Relaxed structures: Ca2Y2Au3

Films of Ca2Y2Au3 were cut with (0001) or (10-11) faces. Each has the bulk's composition, and bare surfaces. Indices refer to the conventional cell of the ordered crystal (R-3m). The in-plane lattice was held at the bulk's, and all atoms relaxed.

Ca2Y2Au3 (R-3m), relaxed in PBEsol (GPAW):
{"group": "R-3m", "cell": {"a": 5.016, "c": 24.505}, "sites": [["Au", "3a", 0, 0, 0], ["Au", "6c", 0, 0, 0.2409], ["Ca", "6c", 0, 0, 0.3739], ["Y", "6c", 0, 0, 0.1234]]}

Ca2Y2Au3 (R-3m), relaxed in LDA (SIESTA):
{"group": "R-3m", "cell": {"a": 4.939, "c": 23.897}, "sites": [["Au", "3a", 0, 0, 0], ["Au", "6c", 0, 0, 0.2434], ["Ca", "6c", 0, 0, 0.3748], ["Y", "6c", 0, 0, 0.1237]]}

The (0001) surface of Ca2Y2Au3 (R-3m), 16.3 Å film, relaxed in r2SCAN (VASP):
14
Lattice="5.0638 0 0 -2.5319 4.3854 0 0 0 27.1935" pbc="T T F"
Y 2.532 1.462 6.475
Au 0 0 7.146
Ca 0 2.924 8.476
Au 2.532 1.462 9.423
Ca 0 0 10.415
Au 0 2.924 11.761
Y 2.532 1.462 12.513
Y 0 2.924 14.681
Au 2.532 1.462 15.433
Ca 0 0 16.778
Au 0 2.924 17.771
Ca 2.532 1.462 18.717
Au 0 0 20.048
Y 0 2.924 20.718

The (0001) surface of Ca2Y2Au3 (R-3m), 16.3 Å film, relaxed in PBEsol (GPAW):
14
Lattice="5.017 0 0 -2.5085 4.3448 0 0 0 27.1935" pbc="T T F"
Y 2.508 1.448 6.56
Au 0 0 7.25
Ca 0 2.897 8.535
Au 2.508 1.448 9.475
Ca 0 0 10.478
Au 0 2.897 11.771
Y 2.508 1.448 12.534
Y 0 2.897 14.659
Au 2.508 1.448 15.422
Ca 0 0 16.716
Au 0 2.897 17.718
Ca 2.508 1.448 18.659
Au 0 0 19.944
Y 0 2.897 20.634

The (0001) surface of Ca2Y2Au3 (R-3m), 16.3 Å film, relaxed in LDA (SIESTA):
14
Lattice="4.9384 0 0 -2.4692 4.2767 0 0 0 27.1935" pbc="T T F"
Y 2.469 1.426 6.716
Au 0 0 7.467
Ca 0 2.851 8.649
Au 2.469 1.426 9.597
Ca 0 0 10.587
Au 0 2.851 11.755
Y 2.469 1.426 12.571
Y 0 2.851 14.622
Au 2.469 1.426 15.438
Ca 0 0 16.607
Au 0 2.851 17.597
Ca 2.469 1.426 18.544
Au 0 0 19.726
Y 0 2.851 20.477

The (10-11) surface of Ca2Y2Au3 (R-3m), 8.5 Å film, relaxed in r2SCAN (VASP):
14
Lattice="8.7657 0.0052 0 -1.4655 4.8471 0 0 0 20.465" pbc="T T F"
Ca 6.141 4.502 6.39
Au 1.622 0.49 7.38
Y 4.435 1.341 7.635
Au 7.244 2.19 7.977
Y 1.338 3.05 8.687
Au 4.13 3.894 9.043
Ca 7.155 4.808 9.724
Ca 5.975 1.806 10.741
Au 0.235 2.716 11.422
Y 3.027 3.56 11.778
Au 5.886 4.425 12.488
Y 1.395 0.422 12.83
Au 4.208 1.272 13.085
Ca 6.989 2.113 14.075

The (10-11) surface of Ca2Y2Au3 (R-3m), 8.5 Å film, relaxed in PBEsol (GPAW):
14
Lattice="8.6645 -0.0009 0 -1.452 4.8023 0 0 0 20.465" pbc="T T F"
Ca 6.042 4.447 6.43
Au 1.58 0.478 7.404
Y 4.363 1.319 7.644
Au 7.164 2.166 7.995
Y 1.327 3.022 8.704
Au 4.102 3.861 9.04
Ca 7.088 4.764 9.741
Ca 5.886 1.78 10.724
Au 0.207 2.683 11.425
Y 2.982 3.522 11.761
Au 5.81 4.377 12.47
Y 1.398 0.423 12.821
Au 4.181 1.264 13.061
Ca 6.932 2.096 14.035

The (10-11) surface of Ca2Y2Au3 (R-3m), 8.5 Å film, relaxed in LDA (SIESTA):
14
Lattice="8.4615 -0.0213 0 -1.4292 4.727 0 0 0 20.465" pbc="T T F"
Ca 5.842 4.346 6.502
Au 1.49 0.45 7.441
Y 4.247 1.284 7.674
Au 7.02 2.123 8.03
Y 1.299 2.972 8.734
Au 4.059 3.807 9.049
Ca 6.922 4.672 9.77
Ca 5.733 1.733 10.695
Au 0.134 2.62 11.416
Y 2.894 3.455 11.731
Au 5.635 4.283 12.435
Y 1.375 0.416 12.791
Au 4.133 1.25 13.024
Ca 6.813 2.06 13.963
